Relaxed structures: KF

Hydrostatic pressure was applied to KF. The atoms and the lattice relaxed at each pressure.

KF (Fm-3m), relaxed in MS2 (GPAW):
{"group": "Fm-3m", "cell": {"a": 5.319}, "sites": [["F", "4b", 0, 0, 0.5], ["K", "4a", 0, 0, 0]]}

KF (Fm-3m), at 4 GPa, relaxed in r2SCAN (VASP):
{"group": "Fm-3m", "cell": {"a": 5.161}, "sites": [["F", "4b", 0, 0, 0.5], ["K", "4a", 0, 0, 0]]}

KF (Fm-3m), at 4 GPa, relaxed in PBE (ABINIT):
{"group": "Fm-3m", "cell": {"a": 5.227}, "sites": [["F", "4b", 0, 0, 0.5], ["K", "4a", 0, 0, 0]]}

KF (Fm-3m), at 4 GPa, relaxed in MS2 (GPAW):
{"group": "Fm-3m", "cell": {"a": 5.159}, "sites": [["F", "4b", 0, 0, 0.5], ["K", "4a", 0, 0, 0]]}

KF (Fm-3m), at 4 GPa, relaxed in optB88-vdW (CP2K):
{"group": "Fm-3m", "cell": {"a": 5.169}, "sites": [["F", "4b", 0, 0, 0.5], ["K", "4a", 0, 0, 0]]}

KF (Fm-3m), at 8 GPa, relaxed in r2SCAN (VASP):
{"group": "Fm-3m", "cell": {"a": 5.054}, "sites": [["F", "4b", 0, 0, 0.5], ["K", "4a", 0, 0, 0]]}

KF (Fm-3m), at 8 GPa, relaxed in PBE (ABINIT):
{"group": "Fm-3m", "cell": {"a": 5.103}, "sites": [["F", "4b", 0, 0, 0.5], ["K", "4a", 0, 0, 0]]}

KF (Fm-3m), at 8 GPa, relaxed in MS2 (GPAW):
{"group": "Fm-3m", "cell": {"a": 5.05}, "sites": [["F", "4b", 0, 0, 0.5], ["K", "4a", 0, 0, 0]]}

KF (Fm-3m), at 8 GPa, relaxed in optB88-vdW (CP2K):
{"group": "Fm-3m", "cell": {"a": 5.06}, "sites": [["F", "4b", 0, 0, 0.5], ["K", "4a", 0, 0, 0]]}

KF (Fm-3m), at 12 GPa, relaxed in r2SCAN (VASP):
{"group": "Fm-3m", "cell": {"a": 4.972}, "sites": [["F", "4b", 0, 0, 0.5], ["K", "4a", 0, 0, 0]]}

KF (Fm-3m), at 12 GPa, relaxed in PBE (ABINIT):
{"group": "Fm-3m", "cell": {"a": 5.01}, "sites": [["F", "4b", 0, 0, 0.5], ["K", "4a", 0, 0, 0]]}

KF (Fm-3m), at 12 GPa, relaxed in MS2 (GPAW):
{"group": "Fm-3m", "cell": {"a": 4.965}, "sites": [["F", "4b", 0, 0, 0.5], ["K", "4a", 0, 0, 0]]}

KF (Fm-3m), at 12 GPa, relaxed in optB88-vdW (CP2K):
{"group": "Fm-3m", "cell": {"a": 4.975}, "sites": [["F", "4b", 0, 0, 0.5], ["K", "4a", 0, 0, 0]]}
